Relaxed structures: PdNi

Films of PdNi with (001) faces were cut to different thicknesses. Each has the bulk's composition, and bare surfaces. Indices refer to the conventional cell of the ordered crystal (C2/m). On the cubic axes of the simpler crystal in which Ni and Pd aren't told apart, (001) is of the type {311}. The in-plane lattice was held at the bulk's, and all atoms relaxed.

PdNi (C2/m), spin-polarized, relaxed in PBEsol (VASP):
{"group": "C2/m", "cell": {"a": 8.765, "b": 2.663, "c": 4.437, "beta": 103.25}, "sites": [["Ni", "4i", 0.1348, 0.5, 0.8713], ["Pd", "4i", 0.1177, 0, 0.3533]]}

The (001) surface of PdNi (C2/m), 4.3 Å film, spin-polarized, relaxed in PBEsol (VASP):
4
Lattice="2.6631 0 0 -1.3315 4.3824 0 0 0 16.0517" pbc="T T F"
Pd 1.332 2.781 6.704
Ni 1.332 0.417 7.331
Ni 0 1.932 8.721
Pd 1.332 3.951 9.348

The (001) surface of PdNi (C2/m), 8.6 Å film, spin-polarized, relaxed in PBEsol (VASP):
8
Lattice="2.6631 0 0 -1.3315 4.3824 0 0 0 20.3705" pbc="T T F"
Pd 1.332 2.754 6.617
Ni 1.332 0.352 7.444
Ni 0 2.044 8.626
Pd 1.332 4.042 9.534
Pd 1.332 1.672 10.837
Ni 0 3.671 11.744
Ni 0 0.981 12.926
Pd 1.332 2.961 13.754

The (001) surface of PdNi (C2/m), 13.0 Å film, spin-polarized, relaxed in PBEsol (VASP):
12
Lattice="2.6631 0 0 -1.3315 4.3824 0 0 0 24.6893" pbc="T T F"
Pd 1.332 2.748 6.596
Ni 1.332 0.341 7.445
Ni 0 2.046 8.608
Pd 1.332 4.042 9.54
Pd 1.332 1.677 10.827
Ni 0 3.664 11.778
Ni 0 1.034 12.911
Pd 1.332 3.021 13.863
Pd 1.332 0.656 15.149
Ni 0 2.652 16.082
Ni 1.332 4.356 17.244
Pd 1.332 1.95 18.093

The (001) surface of PdNi (C2/m), 17.3 Å film, spin-polarized, relaxed in PBEsol (VASP):
16
Lattice="2.6631 0 0 -1.3315 4.3824 0 0 0 29.0081" pbc="T T F"
Pd 1.332 2.754 6.604
Ni 1.332 0.348 7.453
Ni 0 2.05 8.614
Pd 1.332 4.046 9.545
Pd 1.332 1.68 10.827
Ni 0 3.666 11.784
Ni 0 1.036 12.904
Pd 1.332 3.023 13.867
Pd 1.332 0.658 15.141
Ni 0 2.645 16.104
Ni 0 0.015 17.224
Pd 1.332 2.001 18.181
Pd 0 4.018 19.463
Ni 0 1.631 20.394
Ni 1.332 3.333 21.555
Pd 1.332 0.927 22.404
